Relaxed structures: Rb4SeTe

Biaxial strain was applied to Rb4SeTe in the (11-20) plane. Positive strain is tensile. Indices refer to the conventional cell of the ordered crystal (R-3m). On the cubic axes of the simpler crystal in which Se and Te aren't told apart, (11-20) is of the type {110}. The atoms and the rest of the lattice relaxed, so that the only stress is the imposed one.

Rb4SeTe (R-3m), relaxed in vdW-DF3-opt1 (Quantum ESPRESSO):
{"group": "R-3m", "cell": {"a": 5.772, "c": 28.285}, "sites": [["Rb", "6c", 0, 0, 0.1291], ["Rb", "6c", 0, 0, 0.3793], ["Se", "3b", 0, 0, 0.5], ["Te", "3a", 0, 0, 0]]}

Rb4SeTe (R-3m), relaxed in r2SCAN+D4 (our DFT code):
{"group": "R-3m", "cell": {"a": 5.851, "c": 28.664}, "sites": [["Rb", "6c", 0, 0, 0.1291], ["Rb", "6c", 0, 0, 0.3794], ["Se", "3b", 0, 0, 0.5], ["Te", "3a", 0, 0, 0]]}

Rb4SeTe (R-3m), relaxed in LDA (SIESTA):
{"group": "R-3m", "cell": {"a": 5.68, "c": 27.795}, "sites": [["Rb", "6c", 0, 0, 0.1294], ["Rb", "6c", 0, 0, 0.3793], ["Se", "3b", 0, 0, 0.5], ["Te", "3a", 0, 0, 0]]}

Rb4SeTe (R-3m), -1.2% biaxial strain in the (11-20) plane, relaxed in r2SCAN (our DFT code):
{"group": "C2/m", "cell": {"a": 10.048, "b": 5.94, "c": 10.046, "beta": 109.48}, "sites": [["Rb", "4i", 0.1185, 0.5, 0.8632], ["Rb", "4i", 0.1288, 0, 0.3889], ["Se", "2d", 0, 0.5, 0.5], ["Te", "2a", 0, 0, 0]]}

Rb4SeTe (R-3m), -1.2% biaxial strain in the (11-20) plane, relaxed in PBEsol (our DFT code):
{"group": "C2/m", "cell": {"a": 9.915, "b": 5.86, "c": 9.914, "beta": 109.47}, "sites": [["Rb", "4i", 0.1187, 0.5, 0.8635], ["Rb", "4i", 0.1287, 0, 0.3883], ["Se", "2d", 0, 0.5, 0.5], ["Te", "2a", 0, 0, 0]]}

Rb4SeTe (R-3m), -1.2% biaxial strain in the (11-20) plane, relaxed in vdW-DF3-opt1 (Quantum ESPRESSO):
{"group": "C2/m", "cell": {"a": 9.877, "b": 5.843, "c": 9.881, "beta": 109.46}, "sites": [["Rb", "4i", 0.1184, 0.5, 0.8633], ["Rb", "4i", 0.1286, 0, 0.3889], ["Se", "2d", 0, 0.5, 0.5], ["Te", "2a", 0, 0, 0]]}

Rb4SeTe (R-3m), -1.2% biaxial strain in the (11-20) plane, relaxed in HSE06 (our DFT code):
{"group": "C2/m", "cell": {"a": 10.063, "b": 5.944, "c": 10.056, "beta": 109.48}, "sites": [["Rb", "4i", 0.1189, 0.5, 0.8636], ["Rb", "4i", 0.1288, 0, 0.3879], ["Se", "2d", 0, 0.5, 0.5], ["Te", "2a", 0, 0, 0]]}

Rb4SeTe (R-3m), -1.2% biaxial strain in the (11-20) plane, relaxed in LDA (SIESTA):
{"group": "C2/m", "cell": {"a": 9.72, "b": 5.754, "c": 9.71, "beta": 109.49}, "sites": [["Rb", "4i", 0.1182, 0.5, 0.8634], ["Rb", "4i", 0.1289, 0, 0.3905], ["Se", "2d", 0, 0.5, 0.5], ["Te", "2a", 0, 0, 0]]}

Rb4SeTe (R-3m), -2.4% biaxial strain in the (11-20) plane, relaxed in r2SCAN (our DFT code):
{"group": "C2/m", "cell": {"a": 9.926, "b": 6.009, "c": 9.924, "beta": 109.48}, "sites": [["Rb", "4i", 0.1163, 0.5, 0.8645], ["Rb", "4i", 0.1283, 0, 0.3905], ["Se", "2d", 0, 0.5, 0.5], ["Te", "2a", 0, 0, 0]]}

Rb4SeTe (R-3m), -2.4% biaxial strain in the (11-20) plane, relaxed in PBEsol (our DFT code):
{"group": "C2/m", "cell": {"a": 9.795, "b": 5.927, "c": 9.793, "beta": 109.47}, "sites": [["Rb", "4i", 0.1165, 0.5, 0.8647], ["Rb", "4i", 0.1283, 0, 0.3898], ["Se", "2d", 0, 0.5, 0.5], ["Te", "2a", 0, 0, 0]]}

Rb4SeTe (R-3m), -2.4% biaxial strain in the (11-20) plane, relaxed in vdW-DF3-opt1 (Quantum ESPRESSO):
{"group": "C2/m", "cell": {"a": 9.757, "b": 5.913, "c": 9.761, "beta": 109.46}, "sites": [["Rb", "4i", 0.116, 0.5, 0.8647], ["Rb", "4i", 0.128, 0, 0.3906], ["Se", "2d", 0, 0.5, 0.5], ["Te", "2a", 0, 0, 0]]}

Rb4SeTe (R-3m), -2.4% biaxial strain in the (11-20) plane, relaxed in HSE06 (our DFT code):
{"group": "C2/m", "cell": {"a": 9.94, "b": 6.01, "c": 9.934, "beta": 109.48}, "sites": [["Rb", "4i", 0.1169, 0.5, 0.8647], ["Rb", "4i", 0.1285, 0, 0.3894], ["Se", "2d", 0, 0.5, 0.5], ["Te", "2a", 0, 0, 0]]}

Rb4SeTe (R-3m), -2.4% biaxial strain in the (11-20) plane, relaxed in LDA (SIESTA):
{"group": "C2/m", "cell": {"a": 9.602, "b": 5.827, "c": 9.592, "beta": 109.49}, "sites": [["Rb", "4i", 0.1158, 0.5, 0.8651], ["Rb", "4i", 0.1282, 0, 0.3924], ["Se", "2d", 0, 0.5, 0.5], ["Te", "2a", 0, 0, 0]]}

Rb4SeTe (R-3m), -3.6% biaxial strain in the (11-20) plane, relaxed in r2SCAN (our DFT code):
{"group": "C2/m", "cell": {"a": 9.804, "b": 6.079, "c": 9.802, "beta": 109.48}, "sites": [["Rb", "4i", 0.1139, 0.5, 0.866], ["Rb", "4i", 0.1277, 0, 0.3923], ["Se", "2d", 0, 0.5, 0.5], ["Te", "2a", 0, 0, 0]]}

Rb4SeTe (R-3m), -3.6% biaxial strain in the (11-20) plane, relaxed in PBEsol (our DFT code):
{"group": "C2/m", "cell": {"a": 9.674, "b": 5.994, "c": 9.673, "beta": 109.47}, "sites": [["Rb", "4i", 0.1143, 0.5, 0.8661], ["Rb", "4i", 0.1278, 0, 0.3915], ["Se", "2d", 0, 0.5, 0.5], ["Te", "2a", 0, 0, 0]]}

Rb4SeTe (R-3m), -3.6% biaxial strain in the (11-20) plane, relaxed in vdW-DF3-opt1 (Quantum ESPRESSO):
{"group": "C2/m", "cell": {"a": 9.637, "b": 5.984, "c": 9.641, "beta": 109.46}, "sites": [["Rb", "4i", 0.1135, 0.5, 0.8662], ["Rb", "4i", 0.1273, 0, 0.3924], ["Se", "2d", 0, 0.5, 0.5], ["Te", "2a", 0, 0, 0]]}

Rb4SeTe (R-3m), -3.6% biaxial strain in the (11-20) plane, relaxed in r2SCAN+D4 (our DFT code):
{"group": "C2/m", "cell": {"a": 9.77, "b": 6.06, "c": 9.77, "beta": 109.47}, "sites": [["Rb", "4i", 0.1138, 0.5, 0.8661], ["Rb", "4i", 0.1275, 0, 0.3925], ["Se", "2d", 0, 0.5, 0.5], ["Te", "2a", 0, 0, 0]]}

Rb4SeTe (R-3m), -3.6% biaxial strain in the (11-20) plane, relaxed in HSE06 (our DFT code):
{"group": "C2/m", "cell": {"a": 9.818, "b": 6.077, "c": 9.812, "beta": 109.48}, "sites": [["Rb", "4i", 0.1148, 0.5, 0.866], ["Rb", "4i", 0.1281, 0, 0.3909], ["Se", "2d", 0, 0.5, 0.5], ["Te", "2a", 0, 0, 0]]}

Rb4SeTe (R-3m), -3.6% biaxial strain in the (11-20) plane, relaxed in LDA (SIESTA):
{"group": "C2/m", "cell": {"a": 9.484, "b": 5.896, "c": 9.474, "beta": 109.49}, "sites": [["Rb", "4i", 0.1135, 0.5, 0.8667], ["Rb", "4i", 0.1273, 0, 0.3942], ["Se", "2d", 0, 0.5, 0.5], ["Te", "2a", 0, 0, 0]]}

Rb4SeTe (R-3m), -3.6% biaxial strain in the (11-20) plane, other dimensions held, relaxed in r2SCAN (our DFT code):
{"group": "C2/m", "cell": {"a": 9.804, "b": 5.872, "c": 9.802, "beta": 109.48}, "sites": [["Rb", "4i", 0.1169, 0.5, 0.864], ["Rb", "4i", 0.1282, 0, 0.3907], ["Se", "2d", 0, 0.5, 0.5], ["Te", "2a", 0, 0, 0]]}

Rb4SeTe (R-3m), -3.6% biaxial strain in the (11-20) plane, other dimensions held, relaxed in PBEsol (our DFT code):
{"group": "C2/m", "cell": {"a": 9.674, "b": 5.794, "c": 9.673, "beta": 109.47}, "sites": [["Rb", "4i", 0.1171, 0.5, 0.8642], ["Rb", "4i", 0.1281, 0, 0.39], ["Se", "2d", 0, 0.5, 0.5], ["Te", "2a", 0, 0, 0]]}

Rb4SeTe (R-3m), -3.6% biaxial strain in the (11-20) plane, other dimensions held, relaxed in vdW-DF3-opt1 (Quantum ESPRESSO):
{"group": "C2/m", "cell": {"a": 9.637, "b": 5.771, "c": 9.641, "beta": 109.46}, "sites": [["Rb", "4i", 0.1167, 0.5, 0.864], ["Rb", "4i", 0.128, 0, 0.3906], ["Se", "2d", 0, 0.5, 0.5], ["Te", "2a", 0, 0, 0]]}

Rb4SeTe (R-3m), -3.6% biaxial strain in the (11-20) plane, other dimensions held, relaxed in HSE06 (our DFT code):
{"group": "C2/m", "cell": {"a": 9.818, "b": 5.88, "c": 9.812, "beta": 109.48}, "sites": [["Rb", "4i", 0.1173, 0.5, 0.8643], ["Rb", "4i", 0.1283, 0, 0.3897], ["Se", "2d", 0, 0.5, 0.5], ["Te", "2a", 0, 0, 0]]}

Rb4SeTe (R-3m), -3.6% biaxial strain in the (11-20) plane, other dimensions held, relaxed in LDA (SIESTA):
{"group": "C2/m", "cell": {"a": 9.484, "b": 5.68, "c": 9.474, "beta": 109.49}, "sites": [["Rb", "4i", 0.1165, 0.5, 0.8642], ["Rb", "4i", 0.1284, 0, 0.3924], ["Se", "2d", 0, 0.5, 0.5], ["Te", "2a", 0, 0, 0]]}
